Relaxed structures: TaNbMoP3

One point defect at a time was put into TaNbMoP3: P vacancy (next to 2 Nb and 4 Ta); Ta-on-Mo antisite; Mo-on-Ta antisite. The perfect cell has 30 atoms. Its lattice was held, and the atoms relaxed.

A neutral P vacancy (next to 2 Nb and 4 Ta) in TaNbMoP3 (Amm2), 30-atom cell, relaxed in r2SCAN:
29
Lattice="3.2669 6.5793 0 -6.5337 3.2896 0 3.2669 -1.6448 8.5924" pbc="T T T"
Ta -6.499 3.301 0.048
Ta -3.267 3.29 0.041
Ta -0.035 3.278 0.048
Ta -3.243 6.583 0.041
Ta -0.024 6.575 0.041
P 1.634 3.313 1.93
P 1.633 6.555 1.93
P -4.897 3.298 1.966
P -1.637 3.282 1.966
P -1.633 6.579 1.96
Mo 0 1.645 2.832
Mo -3.267 4.945 2.846
Mo -0.006 4.937 2.848
Mo 3.273 4.932 2.848
Mo 0.001 8.214 2.846
P -1.634 1.638 4.716
P 1.634 1.652 4.716
P 1.633 4.934 4.718
P -1.633 4.958 4.762
P -1.634 8.201 4.762
Nb -3.267 3.29 5.692
Nb 0.002 3.292 5.697
Nb 3.231 3.29 5.708
Nb 0.036 6.579 5.708
Nb 3.265 6.577 5.697
P 1.633 -0.047 7.644
P -1.633 3.336 7.644
P 1.664 3.284 7.642
P 1.603 6.584 7.642

A neutral P vacancy (next to 2 Nb and 4 Ta) in TaNbMoP3 (Amm2), 30-atom cell, relaxed in PBEsol:
29
Lattice="3.2615 6.5135 0 -6.523 3.2568 0 3.2615 -1.6284 8.5005" pbc="T T T"
Ta -6.497 3.256 0.041
Ta -3.262 3.257 0.038
Ta -0.026 3.258 0.041
Ta -3.247 6.527 0.033
Ta -0.014 6.5 0.033
P -1.632 3.249 1.944
P -4.891 3.264 1.944
P 1.631 3.279 1.914
P -1.631 6.514 1.933
P 1.63 6.491 1.914
Mo 0 1.628 2.809
Mo -3.262 4.895 2.819
Mo -0.007 4.888 2.825
Mo 3.268 4.882 2.825
Mo 0.001 8.132 2.819
P -1.633 1.618 4.672
P 1.633 1.638 4.672
P -1.632 4.909 4.713
P 1.631 4.885 4.677
P -1.63 8.118 4.713
Nb 0 0 5.633
Nb -3.262 3.257 5.626
Nb 0 3.257 5.633
Nb 3.231 3.258 5.653
Nb 0.03 6.512 5.653
P 1.634 -0.04 7.556
P -1.634 3.297 7.556
P 1.648 3.256 7.554
P 1.613 6.514 7.554

A neutral Ta-on-Mo antisite in TaNbMoP3 (Amm2), 30-atom cell, relaxed in r2SCAN:
30
Lattice="3.2669 6.5793 0 -6.5337 3.2896 0 3.2669 -1.6448 8.5924" pbc="T T T"
Ta -3.264 3.291 0.039
Ta -0.003 3.288 0.039
Ta -3.266 6.581 0.04
Ta 0 6.579 0.035
Ta 3.266 6.578 0.04
P -4.888 3.304 1.95
P -1.633 3.29 1.959
P 1.621 3.275 1.95
P -1.617 6.569 1.951
P 1.617 6.59 1.951
Mo -3.267 1.653 2.862
Mo -0.007 1.651 2.864
Mo -3.26 4.928 2.864
Mo 0 4.927 2.862
Ta 3.267 4.934 2.859
P -1.636 1.643 4.732
P 1.633 1.645 4.727
P -1.631 4.937 4.732
P 1.617 4.932 4.745
P -1.617 8.227 4.745
Nb 0 0.008 5.688
Nb -3.263 3.293 5.691
Nb -0.004 3.286 5.691
Nb 3.267 3.281 5.688
Nb 0 6.579 5.699
P 1.633 0.001 7.629
P -1.633 3.29 7.633
P 1.634 3.288 7.629
P 4.899 3.288 7.635
P 1.635 6.581 7.635

A neutral Ta-on-Mo antisite in TaNbMoP3 (Amm2), 30-atom cell, relaxed in PBEsol:
30
Lattice="3.2615 6.5135 0 -6.523 3.2568 0 3.2615 -1.6284 8.5005" pbc="T T T"
Ta -0.001 0 0.037
Ta -3.258 3.259 0.036
Ta -0.003 3.255 0.036
Ta -3.26 6.513 0.037
Ta 0 6.514 0.032
P 1.618 3.241 1.93
P -4.879 3.272 1.93
P -1.631 3.257 1.939
P -1.613 6.502 1.931
P 1.613 6.525 1.931
Mo -3.262 1.637 2.836
Mo -0.007 1.635 2.837
Mo -3.255 4.879 2.837
Mo 0.001 4.877 2.836
Ta 3.262 4.885 2.832
P -1.634 1.626 4.685
P 1.631 1.628 4.68
P -1.628 4.888 4.685
P 1.614 4.882 4.7
P -1.614 8.145 4.7
Nb -0.001 0.007 5.627
Nb 3.262 3.249 5.627
Nb -3.257 3.26 5.628
Nb -0.005 3.253 5.628
Nb 0 6.514 5.637
P 1.63 0.001 7.541
P -1.631 3.257 7.546
P 1.631 3.255 7.541
P 4.892 3.255 7.548
P 1.632 6.516 7.548

A neutral Mo-on-Ta antisite in TaNbMoP3 (Amm2), 30-atom cell, relaxed in r2SCAN:
30
Lattice="3.2669 6.5793 0 -6.5337 3.2896 0 3.2669 -1.6448 8.5924" pbc="T T T"
Ta 0.007 0.004 0.049
Ta -3.274 3.285 0.049
Ta -0.006 3.304 0.052
Mo -3.267 6.579 0.052
Ta 0.006 6.565 0.052
P 1.651 3.291 1.942
P -1.651 6.578 1.942
P -4.9 3.29 1.971
P -1.638 3.286 1.964
P 1.638 6.583 1.964
Mo 0.006 1.648 2.845
Mo -3.267 4.941 2.841
Mo 0 4.934 2.832
Mo 3.267 4.928 2.841
Mo -0.006 8.221 2.845
P -1.633 1.645 4.724
P 1.636 1.647 4.728
P -1.632 4.936 4.718
P 1.632 4.932 4.718
P -1.636 8.222 4.728
Nb -3.264 3.294 5.693
Nb -0.001 3.289 5.695
Nb 3.267 3.29 5.704
Nb 0.001 6.58 5.695
Nb 3.264 6.575 5.693
P 1.633 0 7.643
P -1.617 3.306 7.646
P 1.612 3.301 7.646
P 4.922 3.279 7.646
P 1.617 6.562 7.646

A neutral Mo-on-Ta antisite in TaNbMoP3 (Amm2), 30-atom cell, relaxed in PBEsol:
30
Lattice="3.2615 6.5135 0 -6.523 3.2568 0 3.2615 -1.6284 8.5005" pbc="T T T"
Ta 0.008 0.004 0.046
Ta -3.269 3.253 0.046
Ta -0.007 3.271 0.048
Mo -3.262 6.514 0.047
Ta 0.007 6.5 0.048
P -1.637 3.253 1.944
P 1.648 3.259 1.92
P -1.648 6.512 1.92
P 1.637 6.517 1.944
P -4.892 3.257 1.951
Mo 0.006 1.632 2.821
Mo -3.262 4.892 2.816
Mo 0 4.885 2.807
Mo 3.262 4.879 2.816
Mo -0.006 8.138 2.821
P -1.631 1.628 4.678
P 1.633 1.631 4.682
P -1.63 4.888 4.671
P 1.63 4.883 4.671
P -1.633 8.14 4.682
Nb -3.258 3.261 5.631
Nb -0.001 3.258 5.633
Nb 3.262 3.257 5.643
Nb 0.001 6.513 5.633
Nb 3.258 6.509 5.631
P 1.631 0 7.554
P 4.915 3.244 7.559
P -1.615 3.275 7.559
P 1.608 3.269 7.559
P 1.615 6.495 7.559
